Relaxed structures: Fe6SiGe2

In Fe6SiGe2, a fraction x of the Ge atoms was replaced by Sn. Every composition used one cell of 9 atoms with 2 of these sites, and the atoms and the lattice relaxed.

Fe6SiGe2 (P-62m), spin-polarized, relaxed in WC (GPAW):
{"group": "P-62m", "cell": {"a": 6.447, "c": 2.978}, "sites": [["Fe", "3f", 0, 0.2678, 0], ["Fe", "3g", 0, 0.6179, 0.5], ["Ge", "2c", "1/3", "2/3", 0], ["Si", "1b", 0, 0, 0.5]]}

Fe6SiGe2 (P-62m), spin-polarized, relaxed in SCAN (GPAW):
{"group": "P-62m", "cell": {"a": 6.416, "c": 3.032}, "sites": [["Fe", "3f", 0, 0.2625, 0], ["Fe", "3g", 0, 0.6146, 0.5], ["Ge", "2c", "1/3", "2/3", 0], ["Si", "1b", 0, 0, 0.5]]}

Fe6SiSnGe (P-6), spin-polarized, relaxed in WC (GPAW):
{"group": "P-6", "cell": {"a": 6.564, "c": 3.075}, "sites": [["Fe", "3j", 0.2615, 0.0094, 0], ["Fe", "3k", 0.3882, 0.3643, 0.5], ["Ge", "1e", "2/3", "1/3", 0], ["Si", "1b", 0, 0, 0.5], ["Sn", "1c", "1/3", "2/3", 0]]}

Fe6SiSnGe (P-6), spin-polarized, relaxed in SCAN (GPAW):
{"group": "P-6", "cell": {"a": 6.583, "c": 3.088}, "sites": [["Fe", "3j", 0.26, 0.01, 0], ["Fe", "3k", 0.3887, 0.3624, 0.5], ["Ge", "1e", "2/3", "1/3", 0], ["Si", "1b", 0, 0, 0.5], ["Sn", "1c", "1/3", "2/3", 0]]}

Fe6SiSn2 (P-62m), spin-polarized, relaxed in WC (GPAW):
{"group": "P-62m", "cell": {"a": 6.752, "c": 3.086}, "sites": [["Fe", "3f", 0, 0.2495, 0], ["Fe", "3g", 0, 0.6411, 0.5], ["Si", "1b", 0, 0, 0.5], ["Sn", "2c", "1/3", "2/3", 0]]}

Fe6SiSn2 (P-62m), spin-polarized, relaxed in SCAN (GPAW):
{"group": "P-62m", "cell": {"a": 6.797, "c": 3.1}, "sites": [["Fe", "3f", 0, 0.2468, 0], ["Fe", "3g", 0, 0.6445, 0.5], ["Si", "1b", 0, 0, 0.5], ["Sn", "2c", "1/3", "2/3", 0]]}
